Relaxed structures: RbSc5Te8

One point defect at a time was put into RbSc5Te8: Te vacancy (site 1 of 4); Te vacancy (site 2 of 4). The perfect cell has 28 atoms. Its lattice was held, and the atoms relaxed.

A neutral Te vacancy (site 1 of 4) in RbSc5Te8 (C2/m), 28-atom cell, spin-polarized, relaxed in r2SCAN (VASP):
27
Lattice="0 8.3713 0 2.5855 0 -10.0177 -10.7629 -2.0928 0.0109" pbc="T T T"
Te -0.999 2.096 -9.985
Rb 2.383 0.006 -9.885
Te -0.949 6.273 -9.934
Sc -2.306 4.161 -8.457
Sc -2.267 0.023 -8.439
Te -7.172 -0.026 -6.793
Te -7.171 4.211 -6.793
Te 0.084 4.181 -6.701
Te 0.126 0.001 -6.637
Te -3.419 2.097 -6.58
Te -3.371 6.273 -6.599
Sc -5.924 6.279 -5.263
Sc -6.051 2.092 -5.211
Sc 1.252 2.156 -5.074
Sc 1.255 6.212 -5.079
Sc -2.107 -0.001 -4.789
Sc -2.129 4.188 -4.77
Te -4.783 -0.018 -3.411
Te -8.292 2.09 -3.368
Te -4.779 4.204 -3.402
Te -0.935 2.068 -3.161
Te -0.92 6.306 -3.162
Sc -5.966 2.086 -1.561
Sc -5.822 6.286 -1.533
Te -7.236 -0.048 -0.084
Te -7.252 4.237 -0.111
Rb -10.65 2.096 -0.032

A neutral Te vacancy (site 1 of 4) in RbSc5Te8 (C2/m), 28-atom cell, spin-polarized, relaxed in PBEsol (Quantum ESPRESSO) (doubtful: it relaxed to a cell whose proportions differ from the given one's by over 8%):
27
Lattice="0 8.2063 0 2.4769 0 -9.795 -10.5388 -2.0516 -0.0481" pbc="T T T"
Te -0.942 6.151 -9.792
Rb 2.386 0.002 -9.714
Sc -2.242 0.032 -8.303
Sc -2.281 4.071 -8.322
Te -7.029 -0.028 -6.705
Te -7.025 4.131 -6.705
Te 0.134 -0.002 -6.572
Te 0.093 4.1 -6.615
Te -3.405 2.055 -6.489
Te -3.347 6.15 -6.517
Sc -5.974 2.05 -5.081
Sc -5.819 6.156 -5.146
Sc 1.203 6.099 -4.953
Sc 1.198 2.104 -4.95
Sc -2.08 -0.001 -4.75
Sc -2.114 4.106 -4.731
Te -4.688 -0.014 -3.332
Te -8.198 2.047 -3.265
Te -4.689 4.117 -3.32
Te -0.983 2.032 -3.087
Te -0.963 6.179 -3.086
Sc -5.869 2.043 -1.531
Sc -5.752 6.165 -1.504
Te -7.158 4.147 -0.077
Te -7.142 -0.04 -0.047
Rb -10.505 2.053 -0.049
Te -3.447 2.055 -0.048

A neutral Te vacancy (site 2 of 4) in RbSc5Te8 (C2/m), 28-atom cell, spin-polarized, relaxed in r2SCAN (VASP):
27
Lattice="0 8.3713 0 2.5855 0 -10.0177 -10.7629 -2.0928 0.0109" pbc="T T T"
Rb -8.108 2.113 -9.992
Rb 2.569 8.348 -9.982
Te -1.003 6.278 -9.875
Sc -2.162 0.143 -8.501
Sc -2.164 4.043 -8.498
Te -7.16 -0.02 -6.847
Te -7.176 4.204 -6.838
Te 0.075 4.197 -6.65
Te 0.064 -0.013 -6.641
Te -3.423 2.092 -6.605
Sc -6.068 2.099 -5.232
Sc -6.217 6.271 -5.134
Sc -9.455 0.004 -5.011
Sc 1.249 6.273 -5.003
Sc -2.095 0.143 -4.739
Sc -2.096 4.047 -4.746
Te -4.762 -0.047 -3.483
Te -4.756 4.233 -3.481
Te -8.288 2.098 -3.355
Te -8.335 6.272 -3.288
Te -1.103 6.279 -3.256
Te -0.937 2.096 -3.091
Sc -5.949 2.094 -1.612
Sc -5.923 6.279 -1.514
Te -3.483 2.095 -0.081
Te -7.172 0.012 -0.012
Te -7.173 4.175 -0.01

A neutral Te vacancy (site 2 of 4) in RbSc5Te8 (C2/m), 28-atom cell, spin-polarized, relaxed in PBEsol (Quantum ESPRESSO) (doubtful: it relaxed to a cell whose proportions differ from the given one's by over 8%):
27
Lattice="0 8.2063 0 2.4769 0 -9.795 -10.5388 -2.0516 -0.0481" pbc="T T T"
Te -4.604 0.008 -9.797
Rb -8.002 2.076 -9.795
Te -4.604 4.094 -9.798
Rb -8.035 6.129 -9.792
Te -0.975 6.153 -9.746
Sc -2.16 0.135 -8.39
Sc -2.16 3.966 -8.391
Te -7.027 -0.016 -6.766
Te -7.038 4.119 -6.754
Te 0.05 -0.021 -6.569
Te 0.057 4.124 -6.573
Te -3.399 2.049 -6.512
Sc -5.984 2.062 -5.104
Sc -9.273 0.004 -4.971
Sc -6.1 6.146 -5.037
Sc 1.199 6.152 -4.891
Sc -2.056 0.15 -4.665
Sc -2.061 3.957 -4.672
Te -4.672 -0.041 -3.408
Te -4.67 4.144 -3.402
Te -8.196 2.053 -3.264
Te -8.219 6.152 -3.218
Te -1.129 6.155 -3.161
Te -0.953 2.057 -2.991
Sc -5.851 2.048 -1.604
Sc -5.829 6.157 -1.512
Te -3.365 2.051 -0.164
